Relaxed structures: CdZnSSe

Films of CdZnSSe with (11-20) faces were cut to different thicknesses. Each has the bulk's composition, and bare surfaces. Indices refer to the conventional cell of the ordered crystal (R3m). The in-plane lattice was held at the bulk's, and all atoms relaxed.

The (11-20) surface of CdZnSSe (R3m), 4.1 Å film, relaxed in PBE (VASP):
8
Lattice="7.2205 -0.001 0 -2.322 6.7028 0 0 0 15.0461" pbc="T T F"
Se 0.974 4.237 6.117
S 5.938 1.035 6.576
Zn -0.981 3.248 7.161
Cd 1.48 6.56 7.212
Cd 2.641 3.209 7.834
Zn -2.142 6.599 7.885
S 4.777 4.386 8.47
Se 2.135 0.885 8.929

The (11-20) surface of CdZnSSe (R3m), 6.1 Å film, relaxed in PBE (VASP):
12
Lattice="7.2205 -0.001 0 -2.322 6.7028 0 0 0 17.0922" pbc="T T F"
Se 1.117 4.085 6.185
S 6.076 0.962 6.544
Cd 1.516 6.584 6.757
Zn -0.992 3.218 7.006
Zn 7.017 0.113 8.546
Se 2.18 0.867 8.546
Cd 2.315 3.52 8.546
S 4.832 4.337 8.546
Zn -0.992 3.218 10.086
Cd 1.516 6.584 10.336
S 6.076 0.962 10.548
Se 1.117 4.085 10.907

The (11-20) surface of CdZnSSe (R3m), 8.2 Å film, relaxed in PBE (VASP):
16
Lattice="7.2205 -0.001 0 -2.322 6.7028 0 0 0 19.1383" pbc="T T F"
Se 1.068 4.107 6.047
S 6.075 0.953 6.629
Cd 1.53 6.524 6.891
Zn -0.931 3.21 7.099
Cd 2.439 3.449 8.227
Zn 7.085 0.058 8.522
S 4.868 4.31 8.575
Se 2.233 0.844 8.668
Se 1.072 4.195 10.47
S 6.029 0.958 10.563
Zn 5.924 3.409 10.616
Cd 3.6 0.097 10.911
Zn -2.092 6.561 12.039
Cd 2.691 3.172 12.248
S 4.914 4.305 12.51
Se 2.229 0.756 13.091
